Relaxed structures: Mg2CdZnO4

Films of Mg2CdZnO4 with (11-20) faces were cut to different thicknesses. Each has the bulk's composition, and bare surfaces. Indices refer to the conventional cell of the ordered crystal (P3m1). The in-plane lattice was held at the bulk's, and all atoms relaxed.

Mg2CdZnO4 (P3m1), relaxed in PBE (VASP):
{"group": "P3m1", "cell": {"a": 3.368, "c": 10.896}, "sites": [["Cd", "1c", "2/3", "1/3", 0.0045], ["Mg", "1a", 0, 0, 0.7341], ["Mg", "1c", "2/3", "1/3", 0.4987], ["O", "1a", 0, 0, 0.4493], ["O", "1a", 0, 0, 0.9158], ["O", "1c", "2/3", "1/3", 0.2116], ["O", "1c", "2/3", "1/3", 0.6806], ["Zn", "1a", 0, 0, 0.266]]}

The (11-20) surface of Mg2CdZnO4 (P3m1), 5.1 Å film, relaxed in PBE (VASP):
24
Lattice="10.8956 0 0 0 5.8331 0 0 0 16.3677" pbc="T T F"
O 0.935 2.788 6.303
Cd 10.785 4.62 6.474
O 8.66 4.901 6.529
O 6.04 2.949 6.596
O 3.517 4.851 6.613
Mg 2.792 3.085 6.668
Mg 5.403 4.767 6.686
Zn 7.905 3.162 6.788
Mg 2.832 0.018 8.184
O 6.084 0.037 8.184
Zn 8.12 0.076 8.184
Cd 0.124 1.909 8.184
Mg 5.436 1.922 8.184
O 3.427 1.953 8.184
O 8.736 1.988 8.184
O 0.843 5.68 8.184
Zn 7.905 3.162 9.579
Mg 2.792 3.085 9.7
Mg 5.403 4.767 9.682
O 6.04 2.949 9.771
O 3.517 4.851 9.755
O 8.66 4.901 9.839
Cd 10.785 4.62 9.894
O 0.935 2.788 10.065

The (11-20) surface of Mg2CdZnO4 (P3m1), 6.7 Å film, relaxed in PBE (VASP):
32
Lattice="10.8956 0 0 0 5.8331 0 0 0 18.0516" pbc="T T F"
O 0.944 2.807 6.216
Cd 10.791 4.635 6.458
O 8.662 4.885 6.537
O 6.046 2.958 6.633
O 3.522 4.835 6.639
Mg 2.777 3.083 6.71
Mg 5.401 4.761 6.718
Zn 7.901 3.163 6.888
Cd 0.058 1.91 8.013
Mg 2.834 0.026 8.144
Zn 8.08 0.064 8.127
O 0.852 5.705 8.133
O 6.053 0.03 8.206
Mg 5.434 1.933 8.183
O 3.427 1.956 8.194
O 8.703 1.968 8.22
O 6.053 2.947 9.846
O 8.703 4.885 9.832
O 0.852 2.789 9.919
Mg 2.834 2.943 9.907
Zn 8.08 2.981 9.925
Mg 5.434 4.849 9.868
O 3.427 4.872 9.858
Cd 0.058 4.826 10.039
Zn 7.901 0.247 11.163
Mg 2.777 0.167 11.342
Mg 5.401 1.844 11.333
O 6.046 0.041 11.419
O 3.522 1.918 11.413
O 8.662 1.969 11.514
Cd 10.791 1.718 11.593
O 0.944 5.724 11.836

The (11-20) surface of Mg2CdZnO4 (P3m1), 8.4 Å film, relaxed in PBE (VASP):
40
Lattice="10.8956 0 0 0 5.8331 0 0 0 19.7355" pbc="T T F"
O 0.95 2.811 6.179
Cd 10.793 4.638 6.385
O 6.047 2.955 6.645
O 8.668 4.887 6.564
Mg 2.778 3.078 6.705
O 3.523 4.829 6.652
Mg 5.4 4.758 6.735
Zn 7.902 3.165 6.886
Cd 0.064 1.934 7.994
O 0.854 5.729 8.047
Mg 2.837 0.017 8.17
O 6.051 0.034 8.218
Zn 8.073 0.05 8.178
O 3.428 1.948 8.197
Mg 5.431 1.93 8.199
O 8.703 1.958 8.219
O 0.869 2.833 9.868
Mg 2.856 2.943 9.868
O 6.005 2.92 9.868
Zn 8.034 2.935 9.868
Cd 10.869 4.85 9.868
O 3.446 4.888 9.868
Mg 5.462 4.869 9.868
O 8.615 4.873 9.868
O 6.051 0.034 11.518
O 3.428 1.948 11.538
Mg 5.431 1.93 11.537
O 8.703 1.958 11.517
Mg 2.837 0.017 11.566
Zn 8.073 0.05 11.558
Cd 0.064 1.934 11.742
O 0.854 5.729 11.688
Zn 7.902 3.165 12.85
Mg 2.778 3.078 13.031
Mg 5.4 4.758 13
O 6.047 2.955 13.09
O 3.523 4.829 13.083
O 8.668 4.887 13.172
Cd 10.793 4.638 13.351
O 0.95 2.811 13.557
